Relaxed structures: V2TaNbO8

One point defect at a time was put into V2TaNbO8: V vacancy; Ta-on-V antisite. The perfect cell has 36 atoms. Its lattice was held, and the atoms relaxed.

V2TaNbO8 (Immm), spin-polarized, relaxed in r2SCAN+D3(BJ):
{"group": "Immm", "cell": {"a": 6.031, "b": 6.547, "c": 6.658}, "sites": [["Nb", "2c", 0, 0, 0.5], ["O", "4g", 0, 0.1988, 0], ["O", "4h", 0, 0.301, 0.5], ["O", "8m", 0.2489, 0.5, 0.1949], ["Ta", "2d", 0, 0.5, 0], ["V", "4e", 0.249, 0.5, 0.5]]}

A neutral V vacancy in V2TaNbO8 (Immm), 36-atom cell, spin-polarized, relaxed in r2SCAN:
35
Lattice="0 0 -6.5628 0 6.6825 0 9.0625 -3.3413 -3.2814" pbc="T T T"
O 6.035 3.341 -8.563
O 6.356 0 -7.936
O 7.571 -2.027 -6.563
V 1.594 0 -6.563
V 7.464 0 -6.563
O 1.512 2.032 -6.563
O 7.571 2.027 -6.563
O 4.528 2.075 -6.563
Nb 0.02 3.341 -6.563
Ta 3.076 3.341 -6.563
Nb 5.944 3.341 -6.563
Ta 9.015 3.341 -6.563
O 4.528 4.608 -6.563
O 1.512 4.65 -6.563
O 0.01 0 -5.283
O 2.709 0 -5.188
O 6.356 0 -5.19
O 0.001 3.341 -4.564
O 3.038 3.341 -4.565
O 6.035 3.341 -4.562
O 4.545 -1.279 -3.281
O 7.595 -1.34 -3.281
Nb 2.997 0 -3.281
Ta 6.047 0 -3.281
O 1.469 1.341 -3.281
O 4.545 1.279 -3.281
O 7.595 1.34 -3.281
V 1.493 3.341 -3.281
V 4.535 3.341 -3.281
V 7.565 3.341 -3.281
O 1.469 5.341 -3.281
O 0.001 3.341 -1.999
O 3.038 3.341 -1.997
O 2.709 0 -1.375
O 0.01 0 -1.28

A neutral V vacancy in V2TaNbO8 (Immm), 36-atom cell, spin-polarized, relaxed in PBEsol:
35
Lattice="0 0 -6.5573 0 6.6553 0 8.9192 -3.3277 -3.2787" pbc="T T T"
O 5.968 3.328 -8.555
O 8.886 3.328 -8.569
O 6.252 0 -7.92
O 7.451 -2 -6.557
V 1.563 0 -6.557
V 7.353 0 -6.557
O 1.486 2.004 -6.557
O 7.451 2 -6.557
O 4.456 2.055 -6.557
Ta 3.009 3.328 -6.557
Nb 5.862 3.328 -6.557
Ta 8.899 3.328 -6.557
O 4.456 4.6 -6.557
O 1.486 4.652 -6.557
O 2.671 0 -5.197
O 6.252 0 -5.195
O 2.966 3.328 -4.553
O 5.968 3.328 -4.56
O 0.037 3.328 -4.542
O 8.886 3.328 -4.546
O 7.486 -1.353 -3.279
O 4.487 -1.327 -3.279
Nb 2.956 0 -3.279
Ta 5.942 0 -3.279
Nb 8.91 0 -3.279
O 4.487 1.327 -3.279
O 1.444 1.351 -3.279
O 7.486 1.353 -3.279
V 1.478 3.328 -3.279
V 4.464 3.328 -3.279
V 7.408 3.328 -3.279
O 1.444 5.304 -3.279
O 0.037 3.328 -2.015
O 2.966 3.328 -2.004
O 2.671 0 -1.36

A neutral V vacancy in V2TaNbO8 (Immm), 36-atom cell, spin-polarized, relaxed in r2SCAN+D3(BJ):
35
Lattice="0 0 -6.5469 0 6.6583 0 9.0464 -3.3292 -3.2735" pbc="T T T"
O 6.025 3.329 -8.543
O 6.336 0 -7.914
O 9.044 0 -7.826
O 7.557 -2.017 -6.547
V 1.593 0 -6.547
V 7.448 0 -6.547
O 1.509 2.022 -6.547
O 7.557 2.017 -6.547
O 4.521 2.061 -6.547
Nb 0.022 3.329 -6.547
Ta 3.074 3.329 -6.547
Nb 5.935 3.329 -6.547
Ta 9.002 3.329 -6.547
O 1.509 4.636 -6.547
O 4.521 4.597 -6.547
O 0.012 0 -5.27
O 9.044 0 -5.267
O 2.712 0 -5.177
O 6.336 0 -5.18
O 3.031 3.329 -4.554
O 6.025 3.329 -4.551
O 4.537 -1.279 -3.273
O 7.579 -1.337 -3.273
Nb 2.996 0 -3.273
Ta 6.036 0 -3.273
O 1.466 1.339 -3.273
O 4.537 1.279 -3.273
O 7.579 1.337 -3.273
V 1.49 3.329 -3.273
V 4.527 3.329 -3.273
V 7.553 3.329 -3.273
O 1.466 5.32 -3.273
O 3.031 3.329 -1.993
O 2.712 0 -1.37
O 0.012 0 -1.277

A neutral Ta-on-V antisite in V2TaNbO8 (Immm), 36-atom cell, spin-polarized, relaxed in r2SCAN:
36
Lattice="0 0 -6.5628 0 6.6825 0 9.0625 -3.3413 -3.2814" pbc="T T T"
O 6.028 3.341 -8.52
O 8.983 3.341 -8.523
O 6.009 0 -7.859
O 7.56 -2.004 -6.563
V 1.404 0 -6.563
Ta 4.531 0 -6.563
V 7.682 0 -6.563
O 1.546 1.995 -6.563
O 4.513 1.999 -6.563
O 7.56 2.004 -6.563
Ta 2.95 3.341 -6.563
Nb 6.114 3.341 -6.563
O 1.546 4.688 -6.563
O 4.513 4.684 -6.563
O 3.05 0 -5.268
O 6.009 0 -5.266
O 0.086 3.341 -4.608
O 3.03 3.341 -4.602
O 6.028 3.341 -4.605
O 8.983 3.341 -4.602
O 4.53 -1.305 -3.281
O 7.499 -1.314 -3.281
Ta 0.009 0 -3.281
Nb 3.014 0 -3.281
Ta 6.071 0 -3.281
Nb 9.054 0 -3.281
O 1.521 1.297 -3.281
O 4.53 1.305 -3.281
O 7.499 1.314 -3.281
V 1.539 3.341 -3.281
V 4.538 3.341 -3.281
V 7.507 3.341 -3.281
O 1.521 5.385 -3.281
O 0.086 3.341 -1.954
O 3.03 3.341 -1.961
O 3.05 0 -1.295

A neutral Ta-on-V antisite in V2TaNbO8 (Immm), 36-atom cell, spin-polarized, relaxed in PBEsol:
36
Lattice="0 0 -6.5573 0 6.6553 0 8.9192 -3.3277 -3.2787" pbc="T T T"
O 5.895 3.328 -8.519
O 8.833 3.328 -8.531
O 5.968 0 -7.843
O 7.435 -1.937 -6.557
V 1.347 0 -6.557
Ta 4.464 0 -6.557
V 7.611 0 -6.557
O 7.435 1.937 -6.557
O 1.524 1.958 -6.557
O 4.447 1.988 -6.557
Ta 2.907 3.328 -6.557
Nb 6.07 3.328 -6.557
O 1.524 4.698 -6.557
O 4.447 4.667 -6.557
O 2.971 0 -5.267
O 5.968 0 -5.272
O 0.082 3.328 -4.594
O 2.993 3.328 -4.577
O 5.895 3.328 -4.596
O 8.833 3.328 -4.583
O 4.478 -1.336 -3.279
O 7.408 -1.348 -3.279
Ta 0.037 0 -3.279
Nb 2.928 0 -3.279
Ta 5.931 0 -3.279
Nb 8.881 0 -3.279
O 4.478 1.336 -3.279
O 7.408 1.348 -3.279
O 1.481 1.37 -3.279
V 1.511 3.328 -3.279
V 4.473 3.328 -3.279
V 7.357 3.328 -3.279
O 1.481 5.285 -3.279
O 0.082 3.328 -1.963
O 2.993 3.328 -1.981
O 2.971 0 -1.291

A neutral Ta-on-V antisite in V2TaNbO8 (Immm), 36-atom cell, spin-polarized, relaxed in r2SCAN+D3(BJ):
36
Lattice="0 0 -6.5469 0 6.6583 0 9.0464 -3.3292 -3.2735" pbc="T T T"
O 6.018 3.329 -8.501
O 8.968 3.329 -8.504
O 6.003 0 -7.839
O 7.547 -1.99 -6.547
V 1.401 0 -6.547
Ta 4.523 0 -6.547
V 7.67 0 -6.547
O 1.543 1.982 -6.547
O 4.504 1.991 -6.547
O 7.547 1.99 -6.547
Ta 2.943 3.329 -6.547
Nb 6.103 3.329 -6.547
O 1.543 4.677 -6.547
O 4.504 4.667 -6.547
O 3.04 0 -5.256
O 6.003 0 -5.255
O 0.087 3.329 -4.596
O 3.025 3.329 -4.59
O 6.018 3.329 -4.593
O 8.968 3.329 -4.59
O 4.523 -1.303 -3.273
O 7.486 -1.314 -3.273
Ta 0.005 0 -3.273
Nb 3.005 0 -3.273
Ta 6.061 0 -3.273
Nb 9.037 0 -3.273
O 1.518 1.297 -3.273
O 4.523 1.303 -3.273
O 7.486 1.314 -3.273
V 1.537 3.329 -3.273
V 4.531 3.329 -3.273
V 7.493 3.329 -3.273
O 1.518 5.362 -3.273
O 0.087 3.329 -1.951
O 3.025 3.329 -1.957
O 3.04 0 -1.291
